Relaxed structures: V2W

In V2W, a fraction x of the V atoms was replaced by Cr. Every composition used one cell of 6 atoms with 4 of these sites, and the atoms and the lattice relaxed.

V2W (Fmmm), relaxed in r2SCAN (our DFT code):
{"group": "Fmmm", "cell": {"a": 4.3, "b": 4.325, "c": 9.085}, "sites": [["V", "8i", 0, 0, 0.3325], ["W", "4a", 0, 0, 0]]}

V2W (Fmmm), relaxed in PBEsol (our DFT code):
{"group": "Fmmm", "cell": {"a": 4.271, "b": 4.292, "c": 9.03}, "sites": [["V", "8i", 0, 0, 0.3319], ["W", "4a", 0, 0, 0]]}

V2W (Fmmm), relaxed in BEEF-vdW (VASP):
{"group": "Fmmm", "cell": {"a": 4.326, "b": 4.343, "c": 9.143}, "sites": [["V", "8i", 0, 0, 0.3316], ["W", "4a", 0, 0, 0]]}

V2W (Fmmm), relaxed in HSE06 (our DFT code):
{"group": "Fmmm", "cell": {"a": 4.17, "b": 4.401, "c": 9.089}, "sites": [["V", "8i", 0, 0, 0.3312], ["W", "4a", 0, 0, 0]]}

V2W (Fmmm), relaxed in WC (SIESTA):
{"group": "Fmmm", "cell": {"a": 4.279, "b": 4.31, "c": 9.065}, "sites": [["V", "8i", 0, 0, 0.3318], ["W", "4a", 0, 0, 0]]}

V3CrW2 (Amm2), relaxed in PBEsol (our DFT code):
{"group": "Amm2", "cell": {"a": 4.236, "b": 4.25, "c": 8.985}, "sites": [["Cr", "2b", 0.5, 0, 0.1685], ["V", "2a", 0, 0, 0.3295], ["V", "2a", 0, 0, 0.6692], ["V", "2b", 0.5, 0, 0.8287], ["W", "2a", 0, 0, 0.0021], ["W", "2b", 0.5, 0, 0.5018]]}

V3CrW2 (Amm2), relaxed in HSE06 (our DFT code):
{"group": "Amm2", "cell": {"a": 4.192, "b": 4.304, "c": 9.019}, "sites": [["Cr", "2b", 0.5, 0, 0.1688], ["V", "2a", 0, 0, 0.3281], ["V", "2a", 0, 0, 0.6698], ["V", "2b", 0.5, 0, 0.8268], ["W", "2a", 0, 0, 0.0028], ["W", "2b", 0.5, 0, 0.5036]]}

V3CrW2 (Amm2), relaxed in WC (SIESTA):
{"group": "Amm2", "cell": {"a": 4.25, "b": 4.261, "c": 9.016}, "sites": [["Cr", "2b", 0.5, 0, 0.1684], ["V", "2a", 0, 0, 0.3294], ["V", "2a", 0, 0, 0.6695], ["V", "2b", 0.5, 0, 0.8285], ["W", "2a", 0, 0, 0.0022], ["W", "2b", 0.5, 0, 0.502]]}

VCrW (Fmm2), relaxed in r2SCAN (our DFT code):
{"group": "Fmm2", "cell": {"a": 4.233, "b": 4.234, "c": 9.002}, "sites": [["Cr", "4a", 0, 0, 0.3311], ["V", "4a", 0, 0, 0.6729], ["W", "4a", 0, 0, 0.996]]}

VCrW (Fmm2), relaxed in PBEsol (our DFT code):
{"group": "Fmm2", "cell": {"a": 4.21, "b": 4.211, "c": 8.947}, "sites": [["Cr", "4a", 0, 0, 0.3308], ["V", "4a", 0, 0, 0.6726], ["W", "4a", 0, 0, 0.9966]]}

VCrW (started in Fmm2), relaxed in BEEF-vdW (VASP):
{"group": "I4mm", "cell": {"a": 3.012, "c": 9.057}, "sites": [["Cr", "2a", 0, 0, 0.6694], ["V", "2a", 0, 0, 0.327], ["W", "2a", 0, 0, 0.0036]]}

VCrW (Fmm2), relaxed in HSE06 (our DFT code):
{"group": "Fmm2", "cell": {"a": 4.209, "b": 4.211, "c": 9.003}, "sites": [["Cr", "4a", 0, 0, 0.6695], ["V", "4a", 0, 0, 0.3251], ["W", "4a", 0, 0, 0.0054]]}

VCrW (Fmm2), relaxed in WC (SIESTA):
{"group": "Fmm2", "cell": {"a": 4.222, "b": 4.223, "c": 8.977}, "sites": [["Cr", "4a", 0, 0, 0.3308], ["V", "4a", 0, 0, 0.6728], ["W", "4a", 0, 0, 0.9963]]}

VCr3W2 (Amm2), relaxed in PBEsol (our DFT code):
{"group": "Amm2", "cell": {"a": 4.188, "b": 4.191, "c": 8.873}, "sites": [["Cr", "2a", 0, 0, 0.3294], ["Cr", "2a", 0, 0, 0.6713], ["Cr", "2b", 0.5, 0, 0.1697], ["V", "2b", 0.5, 0, 0.8266], ["W", "2a", 0, 0, 0.002], ["W", "2b", 0.5, 0, 0.501]]}

VCr3W2 (Amm2), relaxed in HSE06 (our DFT code):
{"group": "Amm2", "cell": {"a": 4.192, "b": 4.2, "c": 8.889}, "sites": [["Cr", "2a", 0, 0, 0.3289], ["Cr", "2a", 0, 0, 0.6721], ["Cr", "2b", 0.5, 0, 0.17], ["V", "2b", 0.5, 0, 0.8246], ["W", "2a", 0, 0, 0.0027], ["W", "2b", 0.5, 0, 0.5018]]}

VCr3W2 (Amm2), relaxed in WC (SIESTA):
{"group": "Amm2", "cell": {"a": 4.2, "b": 4.203, "c": 8.896}, "sites": [["Cr", "2a", 0, 0, 0.3293], ["Cr", "2a", 0, 0, 0.6715], ["Cr", "2b", 0.5, 0, 0.1697], ["V", "2b", 0.5, 0, 0.8263], ["W", "2a", 0, 0, 0.0021], ["W", "2b", 0.5, 0, 0.5012]]}

Cr2W (Fmmm), relaxed in BEEF-vdW (VASP):
{"group": "Fmmm", "cell": {"a": 4.212, "b": 4.217, "c": 8.919}, "sites": [["Cr", "8i", 0, 0, 0.3281], ["W", "4a", 0, 0, 0]]}

Cr2W (Fmmm), relaxed in WC (SIESTA):
{"group": "Fmmm", "cell": {"a": 4.175, "b": 4.181, "c": 8.84}, "sites": [["Cr", "8i", 0, 0, 0.3282], ["W", "4a", 0, 0, 0]]}
